Relaxed structures: Sr3Ti2RuO9

In Sr3Ti2RuO9, one Ti atom in 4 was replaced by V or Nb. All runs used one cell of 30 atoms, in which the atoms and the lattice relaxed.

Sr3Ti2RuO9 (Cmmm), spin-polarized, relaxed in r2SCAN:
{"group": "Cmmm", "cell": {"a": 5.531, "b": 16.597, "c": 3.918}, "sites": [["O", "2b", 0, 0.5, 0], ["O", "4f", 0.25, 0.25, 0.5], ["O", "4i", 0, 0.1681, 0], ["O", "8q", 0.2477, 0.084, 0.5], ["Ru", "2c", 0, 0.5, 0.5], ["Sr", "2a", 0, 0, 0], ["Sr", "4i", 0, 0.3324, 0], ["Ti", "4j", 0, 0.167, 0.5]]}

Sr3Ti2RuO9 (Cmmm), spin-polarized, relaxed in PBEsol (doubtful):
{"group": "Cmmm", "cell": {"a": 5.52, "b": 16.573, "c": 3.861}, "sites": [["O", "2b", 0, 0.5, 0], ["O", "4f", 0.25, 0.25, 0.5], ["O", "4i", 0, 0.1679, 0], ["O", "8q", 0.2475, 0.0839, 0.5], ["Ru", "2c", 0, 0.5, 0.5], ["Sr", "2a", 0, 0, 0], ["Sr", "4i", 0, 0.3306, 0], ["Ti", "4j", 0, 0.1661, 0.5]]}

V substituting for Ti in Sr3Ti2RuO9 (Cmmm), 1 in 4, spin-polarized, relaxed in r2SCAN (doubtful):
30
Lattice="5.5042 0 3.9142 -5.5042 0 3.9142 2.7521 -8.2611 0" pbc="T T T"
Ru 0.023 -8.239 1.957
Ru 5.482 -8.234 1.957
O 1.422 -6.845 1.957
O 4.08 -6.843 1.957
V 2.75 -5.554 1.957
O 1.397 -4.16 1.957
O 4.109 -4.154 1.957
Ti 0.011 -2.759 1.957
O -1.35 -1.391 1.957
O 1.362 -1.391 1.957
O 0 -8.252 3.914
O 5.504 -8.252 3.915
O -2.753 -5.487 3.946
Sr 0 -5.478 3.915
O 2.751 -5.487 3.882
Sr 5.504 -5.478 3.913
Sr -2.751 -2.771 3.924
O 0 -2.791 3.914
Sr 2.753 -2.771 3.905
O 5.504 -2.791 3.914
Sr 0 -0.02 3.94
O 1.386 -6.858 5.871
O 4.114 -6.863 5.871
Ti 2.755 -5.501 5.871
O 1.378 -4.131 5.871
O 4.127 -4.138 5.871
Ti -0.009 -2.756 5.871
O -1.369 -1.381 5.871
O 1.36 -1.381 5.871
Sr 0 -0.02 7.802

V substituting for Ti in Sr3Ti2RuO9 (Cmmm), 1 in 4, spin-polarized, relaxed in PBEsol (doubtful):
30
Lattice="5.4958 -0.0006 3.8565 -5.4958 0.0006 3.8565 2.7488 -8.2528 0" pbc="T T T"
Ru 0.016 -8.23 1.928
Ru 5.482 -8.231 1.928
O 1.425 -6.831 1.928
O 4.072 -6.831 1.928
V 2.743 -5.547 1.928
O 1.409 -4.17 1.928
O 4.091 -4.161 1.928
Ti -0.002 -2.733 1.928
O -1.344 -1.395 1.928
O 1.361 -1.404 1.928
O 2.749 -5.484 3.816
Sr 2.747 -2.788 3.846
O 0.002 -8.236 3.857
O 5.498 -8.236 3.856
O -2.746 -5.484 3.897
Sr -0.003 -5.454 3.857
Sr 5.493 -5.454 3.856
Sr -2.748 -2.788 3.867
O 0.001 -2.8 3.86
O 5.497 -2.8 3.853
Sr 0.001 -0.015 3.875
O 1.389 -6.841 5.785
O 4.106 -6.849 5.785
Ti 2.748 -5.512 5.785
O 1.377 -4.125 5.785
O 4.122 -4.135 5.785
Ti 0 -2.738 5.785
O -1.368 -1.382 5.785
O 1.359 -1.377 5.785
Sr 0.001 -0.015 7.694

Nb substituting for Ti in Sr3Ti2RuO9 (Cmmm), 1 in 4, spin-polarized, relaxed in PBEsol (doubtful):
30
Lattice="5.5509 0.0001 3.8886 -5.5509 -0.0001 3.8886 2.7752 -8.3303 0" pbc="T T T"
O 1.389 -6.931 1.944
O 4.158 -6.939 1.944
Nb 2.775 -5.562 1.944
O 1.381 -4.168 1.944
Ti -0.03 -2.729 1.944
O -1.377 -1.407 1.944
O 1.368 -1.42 1.944
O -2.776 -5.522 3.878
Sr 0 -5.507 3.887
O 2.775 -5.522 3.899
Sr 5.55 -5.507 3.89
Sr -2.775 -2.752 3.869
O 0 -2.813 3.889
Sr 2.776 -2.751 3.908
O 5.551 -2.812 3.888
O -2.776 -0.006 3.89
Sr -0.001 -0.049 3.926
O 2.775 -0.006 3.888
Ru 5.539 -8.328 5.833
O 1.414 -6.922 5.833
O 4.137 -6.916 5.833
Ti 2.777 -5.573 5.833
O -1.377 -4.171 5.833
O 1.388 -4.17 5.833
O 4.161 -4.167 5.833
Ti 0.032 -2.75 5.833
O -1.358 -1.421 5.833
O 1.368 -1.41 5.833
Ru -2.764 -0.014 5.833
Sr -0.001 -0.049 7.739
